Crystal record: CrMoCN (Pmm2)

This crystal was derived from WMoCN (Pmm2; itself made from WN by substitution) by replacing W by Cr.

The geometry is from PBE (420 eV cutoff) under symmetry constraints. Values from the machine-learned potential SevenNet-0 follow a separate relaxation.

Computing times, on virtual CPUs of a shared Intel Xeon (Granite Rapids) server
Method | k-points | One run
PBE | 12×12×7 | 34 s on 1 CPU
r2SCAN | 12×12×7 | 33 s on 1 CPU
SevenNet-0 | n/a | under 1 s on 1 CPU
One run is the wall time to compute the 4-atom cell from scratch, at fixed geometry with those k-points, plus any analysis of its bands, orbitals and charges, which differs between methods.

The density of states is a broadened average over interpolated bands, and can be 20% or more from the value at the Fermi level itself. The properties listed below are for a state with no moment on Cr. The formation energy's elemental references include diamond-cubic C. The Fermi velocity is from interpolated bands, which at times puts it 10 to 20% too low.

Orthorhombic, Pmm2 (No. 25), with a = 2.718 Å, b = 2.812 Å, c = 4.854 Å
C 1a (0, 0, 0.180)
N 1b (0, 1/2, 0.656)
Mo 1d (1/2, 1/2, 0.997)
Cr 1c (1/2, 0, 0.501)

Property | PBE | SevenNet-0
Formation energy (eV/atom) | −0.289 | −0.166
Volume per atom (Å³) | 9.27 | 9.44
Bulk modulus (GPa) | n/a | 235
Density of states at E_F (states/eV per atom) | 0.47 | n/a
Highest phonon at Γ (cm⁻¹) | 671 | 653
Mean Fermi velocity (10⁵ m/s) | 3.0 | n/a

It has no band gap in PBE, and the states at the Fermi level are mainly Cr d and Mo d.

At 0 K, PBE finds no imaginary vibration at the zone centre.